Orthorhombic YSc2CrO6 from first principles

The starting structure is that of Y3GaO6 (Cmc21), with Ga replaced by Cr, and the Y on one of its sites replaced by Sc.

Method
VASP relaxed the atoms and the lattice in PBE+U, with PBE PAW potentials (O, Sc_sv, Cr_pv, Y_sv), a 520 eV cutoff, Gaussian smearing of 0.05 eV, U = 3.7 eV on Cr d and 4×4×4 k-points along the computed cell's own vectors. r2SCAN was run once at that geometry, with no U, from the same starting spins. Its potential for Cr has the 3p shell in the core. The spins are collinear and spin–orbit coupling is left out, so no moment has an orbital part. An atom's moment is the part within a sphere round it, so the atoms' moments needn't add up to the cell's. In a test, such moments on V to Ni lay typically 0.2 to 0.4 μB from measured ordered moments. In a test, a search of spin orders like the one below ended with antiparallel spins for three in four known antiferromagnets, and with parallel ones for seven in eight ferromagnets.

Computing times, on virtual CPUs of a shared Intel Xeon server
Method | k-points | Work | Runs | Total CPU time
PBE+U (VASP) | 4×4×4 | 1 cell of 20 atoms, relaxed | 3 | 61 min
r2SCAN (VASP) | 4×4×4 | 1 cell of 20 atoms, fixed geometry | 1 | 49 min
A total includes any relaxation, mostly from another method's geometry, and further runs for band edges, spin states, other properties or references, whose cells and meshes can differ.

The atoms moved far, or the cell changed much in shape, as it relaxed. So its bonds may not be those of the starting structure. The PBE+U formation energy is against the pure elements, each relaxed by the same method but with no U on Cr. It includes the fitted corrections of Wang et al. (2021) that the Materials Project uses: −0.687 eV for each O and −1.999 eV for each Cr. In a test on known compounds, such values lay typically 0.05 eV per atom from measured enthalpies, and over 0.18 in one case of ten. It doesn't show whether the crystal is stable against other compounds.

Structure
The crystal is orthorhombic (Cmc21). Its 20-atom cell in POSCAR format:
YSc2CrO6
1.0
4.2236 -5.3152 0
4.2236 5.3152 0
0 0 5.3411
O Sc Cr Y
12 4 2 2
Direct
0.34 0.3177 0.8188
0.213 0.787 0.3545
0.0896 0.5956 0.8488
0.66 0.6823 0.3188
0.9104 0.4044 0.3488
0.3177 0.34 0.3188
0.4044 0.9104 0.8488
0.0259 0.9741 0.6991
0.5956 0.0896 0.3488
0.9741 0.0259 0.1991
0.6823 0.66 0.8188
0.787 0.213 0.8545
0.3253 0.0885 0.5457
0.9115 0.6747 0.5457
0.6747 0.9115 0.0457
0.0885 0.3253 0.0457
0.8593 0.1407 0.5183
0.1407 0.8593 0.0183
0.6093 0.3907 0.0921
0.3907 0.6093 0.5921

Spin moments in μB, in the same order of atoms:
PBE+U: 0.00 −0.01 −0.02 0.00 −0.02 0.00 −0.02 −0.02 −0.02 −0.02 0.00 −0.01 0.01 0.01 0.01 0.01 2.91 2.91 0.01 0.01
r2SCAN: 0.00 0.01 0.00 0.00 0.00 0.00 0.00 −0.01 0.00 −0.01 0.00 0.01 0.02 0.02 0.02 0.02 2.82 2.82 0.01 0.01

Results
Net spin moment of the 20-atom cell: PBE+U gives 6.00 μB, r2SCAN gives 6.00 μB
Formation energy: PBE+U gives −3.478 eV/atom
Volume: PBE+U gives 11.99 Å³ per atom

In PBE+U the state given has parallel spins, and a gap at the computed k-points. Its spins started with sizes of 4 μB on Cr. The crystal was first relaxed from a start with parallel spins, and one other pattern of signs was then tried at that geometry. The first state is the one given. The other had antiparallel spins that cancel, and lay 8 meV per atom of Cr above it. So small a difference leaves the true order open. The relaxation kept the symmetry of the atoms and their starting spins. Any distortions of under 0.02 Å were then averaged out.